HfTaSi (Amm2)

The starting structure is that of TiSi2 (Cmcm), with Ti replaced by Hf and half of the Si replaced by Ta in one ordered arrangement.

Method
The geometry is from PBE (VASP, 450 eV cutoff) under symmetry constraints. Values from the machine-learned potential PET-OMat-S follow a separate relaxation.

Computing times, on virtual CPUs of a shared server
Method | k-points | One run
PBE (VASP) | 10×8×10 | 3.6 min on 1 CPU
SCAN (VASP) | 10×8×10 | 4.2 min on 4 CPUs
PET-OMat-S | n/a | under 1 s on 1 CPU
One run is the wall time to compute the 6-atom cell from scratch, at fixed geometry with those k-points, plus any analysis of its bands, orbitals and charges, which differs between methods.

The density of states is a broadened average over interpolated bands, and can be 20% or more from the value at the Fermi level itself. The k-mesh alone can make changes of about 3% in the density of states, so its trend here is hardly resolved. A review of the runs doubts the density of states, as the average over energy may be far from the value at the Fermi level itself, and can even change the other way.

Structure
The crystal is orthorhombic (Amm2). Its primitive cell in fractional coordinates:
a, b, c = 3.525, 4.47, 6.92 Å; α, β, γ = 90°, 104.76°, 90°
Si 0.5696 0 0.1391
Si 0.77 0.5 0.54
Hf 0.0967 0.5 0.1934
Hf 0.9085 0 0.8169
Ta 0.4222 0.5 0.8443
Ta 0.2331 0 0.4662

Stability
At 0 K, PET-OMat-S finds no imaginary vibration in a supercell of 48 atoms.

Properties
Formation energy (eV/atom): PBE gives −0.318, PET-OMat-S gives −0.310
Bulk modulus (GPa): PET-OMat-S gives 155
Density of states within 0.4 eV of E_F (states/eV per atom): PBE gives 0.67